Relaxed structures: Pb2Si3C3Sn2

In Pb2Si3C3Sn2, every Pb atom was replaced by Hf or Ta. Each began in the structure of Pb2Si3C3Sn2, and the atoms and the lattice relaxed within its symmetry.

Pb2Si3C3Sn2 (R3m), unstable to distortion according to a learned potential, relaxed in LDA (SIESTA):
{"group": "R3m", "cell": {"a": 3.22, "c": 61.199}, "sites": [["C", "3a", 0, 0, 0.0093], ["C", "3a", 0, 0, 0.3939], ["C", "3a", 0, 0, 0.862], ["Pb", "3a", 0, 0, 0.141], ["Pb", "3a", 0, 0, 0.6214], ["Si", "3a", 0, 0, 0.1872], ["Si", "3a", 0, 0, 0.4237], ["Si", "3a", 0, 0, 0.6666], ["Sn", "3a", 0, 0, 0.0454], ["Sn", "3a", 0, 0, 0.8994]]}

Hf2Si3C3Sn2 (R3m), unstable to distortion according to a learned potential, relaxed in rev-vdW-DF2 (VASP):
{"group": "R3m", "cell": {"a": 3.206, "c": 55.717}, "sites": [["C", "3a", 0, 0, 0.1369], ["C", "3a", 0, 0, 0.6012], ["C", "3a", 0, 0, 0.9918], ["Hf", "3a", 0, 0, 0.3865], ["Hf", "3a", 0, 0, 0.865], ["Si", "3a", 0, 0, 0.3364], ["Si", "3a", 0, 0, 0.5688], ["Si", "3a", 0, 0, 0.8144], ["Sn", "3a", 0, 0, 0.0968], ["Sn", "3a", 0, 0, 0.9522]]}

Hf2Si3C3Sn2 (R3m), unstable to distortion according to a learned potential, relaxed in LDA (SIESTA):
{"group": "R3m", "cell": {"a": 3.171, "c": 55.027}, "sites": [["C", "3a", 0, 0, 0.0082], ["C", "3a", 0, 0, 0.3988], ["C", "3a", 0, 0, 0.8632], ["Hf", "3a", 0, 0, 0.1351], ["Hf", "3a", 0, 0, 0.6134], ["Si", "3a", 0, 0, 0.1855], ["Si", "3a", 0, 0, 0.4314], ["Si", "3a", 0, 0, 0.6633], ["Sn", "3a", 0, 0, 0.0477], ["Sn", "3a", 0, 0, 0.9033]]}

Ta2Si3C3Sn2 (R3m), unstable to distortion according to a learned potential, relaxed in rev-vdW-DF2 (VASP):
{"group": "R3m", "cell": {"a": 3.151, "c": 54.44}, "sites": [["C", "3a", 0, 0, 0.1375], ["C", "3a", 0, 0, 0.6], ["C", "3a", 0, 0, 0.9925], ["Si", "3a", 0, 0, 0.3378], ["Si", "3a", 0, 0, 0.5671], ["Si", "3a", 0, 0, 0.8155], ["Sn", "3a", 0, 0, 0.0965], ["Sn", "3a", 0, 0, 0.9523], ["Ta", "3a", 0, 0, 0.3863], ["Ta", "3a", 0, 0, 0.8646]]}

Ta2Si3C3Sn2 (R3m), unstable to distortion according to a learned potential, relaxed in LDA (SIESTA):
{"group": "R3m", "cell": {"a": 3.119, "c": 53.794}, "sites": [["C", "3a", 0, 0, 0.0075], ["C", "3a", 0, 0, 0.4], ["C", "3a", 0, 0, 0.8627], ["Si", "3a", 0, 0, 0.1845], ["Si", "3a", 0, 0, 0.4332], ["Si", "3a", 0, 0, 0.662], ["Sn", "3a", 0, 0, 0.0476], ["Sn", "3a", 0, 0, 0.9036], ["Ta", "3a", 0, 0, 0.1355], ["Ta", "3a", 0, 0, 0.6135]]}
